Nb4Ni3P8 (P-4m2)

Nb4Ni3P8 was built from Ti4Ni3P8 (P-4m2; itself made from Hf4Ni3As8 by substitution) by replacing Ti by Nb.

PBE: plane-wave DFT (VASP), gave the structure
SevenNet-l3i5: machine-learned potential, relaxed for itself

Computing times, on virtual CPUs of a shared server
Method | k-points | One run
PBE (VASP) | 8×8×2 | 2.2 min on 6 CPUs
SevenNet-l3i5 | n/a | 1.4 s on 1 CPU
One run is the wall time to compute the 15-atom cell from scratch, at fixed geometry with those k-points, plus any analysis of its bands, orbitals and charges, which differs between methods.

The density of states is a broadened average over interpolated bands, and can be 20% or more from the value at the Fermi level itself. The properties listed below are for a state with no moment on Ni. The formation energy's elemental references include orthorhombic P.

The crystal is tetragonal (P-4m2). Its primitive cell in POSCAR format:
Nb4Ni3P8
1.0
-3.4983 0 0
0 -3.4983 0
0 0 17.2603
P Nb Ni
8 4 3
Direct
0.5 0 0.9225
0.5 0 0.4154
0 0.5 0.0775
0 0.5 0.5846
0 0 0.7542
0 0 0.2458
0.5 0.5 0.7533
0.5 0.5 0.2467
0.5 0 0.1357
0.5 0 0.6427
0 0.5 0.8643
0 0.5 0.3573
0 0 0.5
0.5 0.5 0
0.5 0.5 0.5

At 0 K, SevenNet-l3i5 finds no imaginary vibration in a supercell of 60 atoms.

Method | Formation energy (eV/atom) | Volume per atom (Å³) | Bulk modulus (GPa) | Density of states within 0.4 eV of E_F (states/eV per atom)
PBE | −0.647 | 14.08 | n/a | 0.42
SevenNet-l3i5 | −0.781 | 13.81 | 225 | n/a

It has no band gap in PBE, and the states at the Fermi level are mainly Nb d and Ni d.